Relaxed structures: K2TaNbO6

The amount of Cl in K2TaNbO6 was varied, by putting it in place of one O atom (next to 2 Ta) in cells of 20 and 10 atoms. In each cell the atoms and the lattice relaxed.

Cl substituting for O (next to 2 Ta) in K2TaNbO6 (P4/mmm), 8.33% Cl, spin-polarized, relaxed in PBEsol (Quantum ESPRESSO):
{"group": "Fmmm", "cell": {"a": 7.917, "b": 8.546, "c": 15.903}, "sites": [["Cl", "4a", 0, 0, 0], ["K", "16n", 0.2468, 0, 0.3647], ["Nb", "8c", 0, 0.25, 0.25], ["O", "4b", 0, 0, 0.5], ["O", "8e", 0.25, 0.25, 0], ["O", "8f", 0.25, 0.25, 0.25], ["O", "8i", 0, 0, 0.2461], ["O", "16m", 0, 0.2371, 0.3758], ["Ta", "8h", 0, 0.2221, 0.5]]}

Cl substituting for O (next to 2 Ta) in K2TaNbO6 (P4/mmm), 16.7% Cl, relaxed in PBEsol (Quantum ESPRESSO):
10
Lattice="4.5609 0 0 0 3.9666 0 0 0 7.9421" pbc="T T T"
O 2.28 0 0
Cl 0 1.983 0
Ta 2.28 1.983 0
O 2.28 1.983 1.978
K 0 0 2.258
O 2.28 0 3.971
O 0 1.983 3.971
Nb 2.28 1.983 3.971
K 0 0 5.684
O 2.28 1.983 5.964
